Relaxed structures: Nb2Se3Te

One point defect at a time was put into Nb2Se3Te: Te-on-Se antisite (site 1 of 3); Te vacancy. The perfect cell has 36 atoms. Its lattice was held, and the atoms relaxed.

A neutral Te-on-Se antisite (site 1 of 3) in Nb2Se3Te (P-6m2), 36-atom cell, relaxed in r2SCAN+D3(BJ):
{"group": "P31m", "cell": {"a": 6.067, "c": 26.426}, "sites": [["Nb", "1a", 0, 0, 0.0027], ["Nb", "1a", 0, 0, 0.4984], ["Nb", "2b", "1/3", "2/3", 0.0027], ["Nb", "2b", "1/3", "2/3", 0.4986], ["Nb", "3c", 0, 0.3333, 0.243], ["Nb", "3c", 0, 0.339, 0.7542], ["Se", "1a", 0, 0, 0.181], ["Se", "1a", 0, 0, 0.3055], ["Se", "1a", 0, 0, 0.6942], ["Se", "2b", "1/3", "2/3", 0.181], ["Se", "2b", "1/3", "2/3", 0.3055], ["Se", "2b", "1/3", "2/3", 0.6914], ["Se", "2b", "1/3", "2/3", 0.817], ["Se", "3c", 0, 0.3332, 0.065], ["Se", "3c", 0, 0.3339, 0.9404], ["Te", "1a", 0, 0, 0.8257], ["Te", "3c", 0, 0.333, 0.5706], ["Te", "3c", 0, 0.3335, 0.4267]]}

A neutral Te-on-Se antisite (site 1 of 3) in Nb2Se3Te (P-6m2), 36-atom cell, relaxed in rVV10:
{"group": "P31m", "cell": {"a": 6.145, "c": 26.632}, "sites": [["Nb", "1a", 0, 0, 0.0027], ["Nb", "1a", 0, 0, 0.4985], ["Nb", "2b", "1/3", "2/3", 0.0026], ["Nb", "2b", "1/3", "2/3", 0.4987], ["Nb", "3c", 0, 0.3333, 0.2426], ["Nb", "3c", 0, 0.339, 0.7546], ["Se", "1a", 0, 0, 0.1798], ["Se", "1a", 0, 0, 0.3058], ["Se", "1a", 0, 0, 0.6939], ["Se", "2b", "1/3", "2/3", 0.1798], ["Se", "2b", "1/3", "2/3", 0.3058], ["Se", "2b", "1/3", "2/3", 0.6912], ["Se", "2b", "1/3", "2/3", 0.8182], ["Se", "3c", 0, 0.3333, 0.0656], ["Se", "3c", 0, 0.334, 0.9396], ["Te", "1a", 0, 0, 0.8269], ["Te", "3c", 0, 0.3329, 0.5716], ["Te", "3c", 0, 0.3335, 0.4258]]}

A neutral Te vacancy in Nb2Se3Te (P-6m2), 36-atom cell, relaxed in r2SCAN+D3(BJ):
{"group": "P-62m", "cell": {"a": 6.067, "c": 26.426}, "sites": [["Nb", "2e", 0, 0, 0.2601], ["Nb", "3f", 0, 0.5432, 0], ["Nb", "3g", 0, 0.6667, 0.5], ["Nb", "4h", "1/3", "2/3", 0.26], ["Se", "2e", 0, 0, 0.4377], ["Se", "4h", "1/3", "2/3", 0.4377], ["Se", "6i", 0, 0.6664, 0.3221], ["Se", "6i", 0, 0.6677, 0.1975], ["Te", "1a", 0, 0, 0], ["Te", "4h", "1/3", "2/3", 0.0816]]}

A neutral Te vacancy in Nb2Se3Te (P-6m2), 36-atom cell, relaxed in rVV10:
{"group": "P-62m", "cell": {"a": 6.145, "c": 26.632}, "sites": [["Nb", "2e", 0, 0, 0.2599], ["Nb", "3f", 0, 0.5433, 0], ["Nb", "3g", 0, 0.6666, 0.5], ["Nb", "4h", "1/3", "2/3", 0.2598], ["Se", "2e", 0, 0, 0.437], ["Se", "4h", "1/3", "2/3", 0.437], ["Se", "6i", 0, 0.6664, 0.3226], ["Se", "6i", 0, 0.6678, 0.1966], ["Te", "1a", 0, 0, 0], ["Te", "4h", "1/3", "2/3", 0.0823]]}
